Relaxed structures: LaCoSi3

Films of LaCoSi3 with (100) faces were cut to different thicknesses. Each has the bulk's composition, and bare surfaces. The in-plane lattice was held at the bulk's, and all atoms relaxed.

The (100) surface of LaCoSi3 (I4mm), 6.2 Å film, relaxed in r2SCAN (VASP):
15
Lattice="9.6365 0 0 0 4.1655 0 0 0 17.137" pbc="T T F"
Si 2.309 0 6.497
Si 0.86 2.083 6.461
La 4.762 2.083 6.509
Si 7.198 0 6.554
Co 8.151 2.083 6.629
Co 3.312 0 8.569
Si 5.57 0 8.569
La 9.607 0 8.569
Si 2.318 2.083 8.569
Si 7.12 2.083 8.569
Co 8.151 2.083 10.508
Si 2.309 0 10.64
Si 7.198 0 10.583
La 4.762 2.083 10.628
Si 0.86 2.083 10.676

The (100) surface of LaCoSi3 (I4mm), 6.2 Å film, relaxed in PBEsol (GPAW):
15
Lattice="9.5821 0 0 0 4.1447 0 0 0 17.137" pbc="T T F"
Si 2.307 0 6.494
Si 0.844 2.072 6.46
La 4.73 2.072 6.533
Si 7.16 0 6.557
Co 8.109 2.072 6.624
Co 3.29 0 8.569
Si 5.534 0 8.569
La 9.56 0 8.569
Si 2.303 2.072 8.569
Si 7.081 2.072 8.569
Co 8.109 2.072 10.513
Si 2.307 0 10.643
Si 7.16 0 10.58
La 4.73 2.072 10.604
Si 0.844 2.072 10.677

The (100) surface of LaCoSi3 (I4mm), 8.3 Å film, relaxed in r2SCAN (VASP):
20
Lattice="9.6365 0 0 0 4.1655 0 0 0 19.2056" pbc="T T F"
Si 2.293 0 6.521
Si 7.192 0 6.545
Si 0.864 2.083 6.46
La 4.779 2.083 6.495
Co 8.172 2.083 6.626
Si 5.556 0 8.513
Si 2.341 2.083 8.548
Co 3.297 0 8.597
La 9.62 0 8.577
Si 7.149 2.083 8.563
Si 2.331 0 10.643
La 4.802 2.083 10.628
Co 8.116 2.083 10.609
Si 7.159 0 10.657
Si 0.738 2.083 10.693
Co 3.354 0 12.579
Si 5.683 0 12.745
La 9.598 0 12.71
Si 2.373 2.083 12.66
Si 7.112 2.083 12.684

The (100) surface of LaCoSi3 (I4mm), 8.3 Å film, relaxed in PBEsol (GPAW):
20
Lattice="9.5821 0 0 0 4.1447 0 0 0 19.2056" pbc="T T F"
Si 2.293 0 6.524
Si 7.151 0 6.547
Si 0.85 2.072 6.464
La 4.747 2.072 6.532
Co 8.129 2.072 6.626
Si 5.524 0 8.528
Co 3.28 0 8.6
La 9.566 0 8.576
Si 2.325 2.072 8.563
Si 7.11 2.072 8.569
Si 2.319 0 10.637
Si 7.116 0 10.643
La 4.774 2.072 10.629
Co 8.071 2.072 10.606
Si 0.733 2.072 10.678
Co 3.338 0 12.58
Si 5.641 0 12.741
La 9.538 0 12.673
Si 2.36 2.072 12.659
Si 7.085 2.072 12.682
